Relaxed structures: LaScO3

Hydrostatic pressure was applied to LaScO3. The atoms and the lattice relaxed at each pressure.

LaScO3 (R-3c), unstable to distortion according to a learned potential, relaxed in LDA (VASP):
{"group": "R-3c", "cell": {"a": 5.698, "c": 13.587}, "sites": [["La", "6a", 0, 0, 0.25], ["O", "18e", 0, 0.4094, 0.25], ["Sc", "6b", 0, 0, 0]]}

LaScO3 (R-3c), unstable to distortion according to a learned potential, relaxed in SCAN (VASP):
{"group": "R-3c", "cell": {"a": 5.762, "c": 13.865}, "sites": [["La", "6a", 0, 0, 0.25], ["O", "18e", 0, 0.408, 0.25], ["Sc", "6b", 0, 0, 0]]}

LaScO3 (R-3c), at 2 GPa, relaxed in LDA (VASP):
{"group": "R-3c", "cell": {"a": 5.682, "c": 13.516}, "sites": [["La", "6a", 0, 0, 0.25], ["O", "18e", 0, 0.4098, 0.25], ["Sc", "6b", 0, 0, 0]]}

LaScO3 (R-3c), at 2 GPa, relaxed in SCAN (VASP):
{"group": "R-3c", "cell": {"a": 5.744, "c": 13.787}, "sites": [["La", "6a", 0, 0, 0.25], ["O", "18e", 0, 0.4083, 0.25], ["Sc", "6b", 0, 0, 0]]}

LaScO3 (R-3c), at 2 GPa, relaxed in PBEsol (SIESTA):
{"group": "R-3c", "cell": {"a": 5.72, "c": 13.633}, "sites": [["La", "6a", 0, 0, 0.25], ["O", "18e", 0, 0.4125, 0.25], ["Sc", "6b", 0, 0, 0]]}

LaScO3 (R-3c), at 4 GPa, relaxed in LDA (VASP):
{"group": "R-3c", "cell": {"a": 5.666, "c": 13.449}, "sites": [["La", "6a", 0, 0, 0.25], ["O", "18e", 0, 0.4101, 0.25], ["Sc", "6b", 0, 0, 0]]}

LaScO3 (R-3c), at 4 GPa, relaxed in SCAN (VASP):
{"group": "R-3c", "cell": {"a": 5.727, "c": 13.713}, "sites": [["La", "6a", 0, 0, 0.25], ["O", "18e", 0, 0.4086, 0.25], ["Sc", "6b", 0, 0, 0]]}

LaScO3 (R-3c), at 4 GPa, relaxed in PBEsol (SIESTA):
{"group": "R-3c", "cell": {"a": 5.702, "c": 13.567}, "sites": [["La", "6a", 0, 0, 0.25], ["O", "18e", 0, 0.4129, 0.25], ["Sc", "6b", 0, 0, 0]]}

LaScO3 (R-3c), at 6 GPa, relaxed in LDA (VASP):
{"group": "R-3c", "cell": {"a": 5.65, "c": 13.385}, "sites": [["La", "6a", 0, 0, 0.25], ["O", "18e", 0, 0.4104, 0.25], ["Sc", "6b", 0, 0, 0]]}

LaScO3 (R-3c), at 6 GPa, relaxed in SCAN (VASP):
{"group": "R-3c", "cell": {"a": 5.711, "c": 13.643}, "sites": [["La", "6a", 0, 0, 0.25], ["O", "18e", 0, 0.4088, 0.25], ["Sc", "6b", 0, 0, 0]]}

LaScO3 (R-3c), at 6 GPa, relaxed in PBEsol (SIESTA):
{"group": "R-3c", "cell": {"a": 5.686, "c": 13.504}, "sites": [["La", "6a", 0, 0, 0.25], ["O", "18e", 0, 0.4132, 0.25], ["Sc", "6b", 0, 0, 0]]}
